Orthorhombic Ca2RuIrGaSi from first principles

This crystal was modelled from Ca2Ir2GaSi (P4mm) by replacing 50% of the Ir by Ru in an ordered pattern.

Method
r2SCAN: meta-GGA DFT (our DFT code), gave the structure
HSE06: hybrid DFT (our DFT code), relaxed for itself
PBEsol: plane-wave DFT (our DFT code), relaxed for itself

Computing times, on virtual CPUs of a shared AMD EPYC server
Method | k-points | One run
r2SCAN (our DFT code) | 8×8×5 | 68 s on 1 CPU
PBEsol (our DFT code) | 8×8×5 | 53 s on 1 CPU
LAK (VASP) | 8×8×5 | not given
HSE06 (our DFT code) | 7×7×4 | 97 s on 2 CPUs
PBEsol+DMFT (w2dynamics) | 8×8×6 | not given
One run is the wall time to compute the 6-atom cell from scratch, at fixed geometry with those k-points, plus any analysis of its bands, orbitals and charges, which differs between methods. DMFT's k-points and times are for primitive cells, which can have fewer atoms, and one run covers its bands and all the iterations of its loop.

HSE06 tends to make a metal's bands too wide and its moments too large, so a GGA is often nearer to measurement. The density of states is a broadened average over interpolated bands, and can be 20% or more from the value at the Fermi level itself. The k-mesh alone can make changes of about 3% in the density of states, so its trend here is hardly resolved.

Structure
data_Ca2RuIrGaSi
_symmetry_space_group_name_H-M 'Pmm2'
_symmetry_Int_Tables_number 25
_cell_length_a 4.268
_cell_length_b 4.272
_cell_length_c 6.793
_cell_angle_alpha 90
_cell_angle_beta 90
_cell_angle_gamma 90
loop_
_atom_site_label
_atom_site_fract_x
_atom_site_fract_y
_atom_site_fract_z
Si1 0.5 0.5 0.1579
Ca1 0 0 0.0087
Ca2 0.5 0.5 0.6369
Ga1 0 0 0.5132
Ru1 0 0.5 0.3158
Ir1 0.5 0 0.3163

Stability
At 0 K, r2SCAN finds no imaginary vibration at the zone centre.

Properties
Formation energy (eV/atom): r2SCAN gives −0.705, HSE06 gives −0.726, PBEsol gives −0.630
Volume per atom (Å³): r2SCAN gives 20.64, HSE06 gives 20.84, PBEsol gives 20.21
Bulk modulus (GPa): HSE06 gives 65, PBEsol gives 65
Density of states at E_F (states/eV per atom): r2SCAN gives 0.27, HSE06 gives 0.18, PBEsol gives 0.32
Shear modulus (GPa): HSE06 gives 48, PBEsol gives 42

It has no band gap in r2SCAN. It has none in HSE06 either. The machine-learned potential PET-MAD-S 1.6 disagrees on the bulk modulus, giving 28 GPa. mBEEF in the program VASP has no result, as its relaxation didn't settle in 14 steps. Dynamical mean-field theory (PBEsol+DMFT in w2dynamics; U = 4.7 eV and J = 0.62 eV on Ru d) describes the paramagnet at 600 K. Such results depend on U and J. The paramagnet is a Fermi liquid. It has a mass enhancement of 1.0 and no large unscreened d moment.